Relaxed structures: TaNbN2

In TaNbN2, every N atom was replaced by C or P. Each began in the structure of TaNbN2, and the atoms and the lattice relaxed within its symmetry.

TaNbC2 (P-6), relaxed in PBEsol (VASP):
{"group": "P-6", "cell": {"a": 5.243, "c": 6.004}, "sites": [["C", "3j", 0.0738, 0.3335, 0], ["C", "3k", 0.0772, 0.3334, 0.5], ["Nb", "1f", "2/3", "1/3", 0.5], ["Nb", "2g", 0, 0, 0.25], ["Ta", "1e", "2/3", "1/3", 0], ["Ta", "2h", "1/3", "2/3", 0.25]]}

TaNbP2 (P-6), unstable to distortion according to a learned potential, relaxed in PBEsol (VASP):
{"group": "P-6", "cell": {"a": 6.143, "c": 6.442}, "sites": [["Nb", "1f", "2/3", "1/3", 0.5], ["Nb", "2g", 0, 0, 0.2507], ["P", "3j", 0.0546, 0.3338, 0], ["P", "3k", 0.0547, 0.3337, 0.5], ["Ta", "1e", "2/3", "1/3", 0], ["Ta", "2h", "1/3", "2/3", 0.2507]]}

TaNbC2 (P-6), held on the lattice of TaNbN2, relaxed in PBEsol (VASP):
{"group": "P-6", "cell": {"a": 5.189, "c": 5.786}, "sites": [["C", "3j", 0.0713, 0.333, 0], ["C", "3k", 0.0728, 0.333, 0.5], ["Nb", "1f", "2/3", "1/3", 0.5], ["Nb", "2g", 0, 0, 0.25], ["Ta", "1e", "2/3", "1/3", 0], ["Ta", "2h", "1/3", "2/3", 0.25]]}
